Monoclinic HfVPd3S10 from first principles

This crystal was built from HfVPd3Te10 (Cm; itself made from PdTe2 by substitution) by replacing Te by S.

Method
We optimised the atoms and lattice with plane-wave rVV10 in the DFT code, keeping the symmetry.

Computing times, on virtual CPUs of a shared Intel Xeon (Granite Rapids) server
Method | k-points | One run
rVV10 | 10×10×3 | 2.6 min on 16 CPUs
HSEsol | 6×6×2 | 14 min on 16 CPUs
One run is the wall time to compute the 15-atom cell from scratch, at fixed geometry with those k-points, plus any analysis of its bands, orbitals and charges, which differs between methods.

An atom moved by 1.1 Å as the cell relaxed, so its bonds may not be those that it was built with. The formation energy's elemental references include the S8 molecule. The spins were started parallel, and another order may lie lower. The geometry comes from the rVV10 functional, which tends to make lattice constants too large, by up to about 3%.

Structure
The crystal is monoclinic (Cm). Its primitive cell in extended XYZ format, in Å:
15
Lattice="6.1456 -1.7763 0.5815 6.1456 1.7763 0.5815 -2.0487 0 13.2653" pbc="T T T"
V 1.454 0 8.003
Pd 10.072 0 14.394
Pd 9.035 0 6.443
Pd 5.693 0 11.225
S 5.573 0 13.665
S 8.934 0 4.004
S 0.214 0 2.435
S 1.111 0 5.788
S 4.585 0 5.707
S 5.918 0 8.84
S 9.192 0 8.894
S 10.157 0 11.971
S 1.175 0 10.478
S 4.241 0 0.544
Hf 4.586 0 3.035

Hf has 6 S at 2.51 to 2.67 Å; V has 6 S at 2.24 to 2.49 Å; Pd has 6 S at 2.40 to 2.51 Å.

Properties
Property | rVV10
Formation energy (eV/atom) | −0.658
Spin moment per atom (μB) | 0.05
Volume per atom (Å³) | 19.59

It has no band gap in rVV10.